Magnetic moments of OsCoSi4 (Cmce)

The starting structure is that of OsSi2 (Cmce), with the Os on one of its sites replaced by Co.

Method
VASP relaxed the atoms and the lattice in PBE, with PBE PAW potentials (Si, Co, Os), a 520 eV cutoff, Gaussian smearing of 0.1 eV and 4×4×3 k-points along the computed cell's own vectors. The spins are collinear and spin–orbit coupling is left out, so no moment has an orbital part. An atom's moment is the part within a sphere round it, so the atoms' moments needn't add up to the cell's.

Computing times, on virtual CPUs of a shared server
Method | k-points | Work | Runs | Total CPU time
PBE (VASP) | 4×4×3 | 1 cell of 24 atoms, relaxed | 4 | 68 min
A total includes any relaxation, mostly from another method's geometry, and further runs for band edges, spin states, other properties or references, whose cells and meshes can differ.

The PBE formation energy is against the pure elements, each relaxed by the same method, and has no fitted corrections. In a test on known compounds, such values lay typically 0.05 eV per atom from measured enthalpies, and over 0.18 in one case of ten. It doesn't show whether the crystal is stable against other compounds.

Structure
The crystal is orthorhombic, Cmce (No. 64), with a = 10.304 Å, b = 7.966 Å, c = 8.058 Å. These and the sites are of the conventional cell, and the computed one has 24 atoms.

Element | Site | Position | Spin moment in PBE (μB)
Si | 16g | 0.1326, 0.4587, 0.2273 | 0.00
Si | 16g | 0.3664, 0.2264, 0.0450 | 0.00
Co | 8d | 0.2183, 0, 0 | 0.00
Os | 8f | 0, 0.2003, 0.1921 | 0.00

Results
Property | Method and value
Net spin moment of the 24-atom cell | PBE gives 0.00 μB
Formation energy | PBE gives −0.355 eV/atom
Volume | PBE gives 13.78 Å³ per atom

In PBE the state given has no atom with a moment of 0.1 μB or more, and no gap or one of under 0.1 eV. Its spins started with sizes of 2.5 μB on Co. The crystal was first relaxed from a start with parallel spins, and two other patterns of signs were then tried at that geometry. Both ended with much the same moments as the first. An order that wasn't tried may lie lower. The relaxation kept the symmetry of the atoms and their starting spins. Any distortions of under 0.02 Å were then averaged out.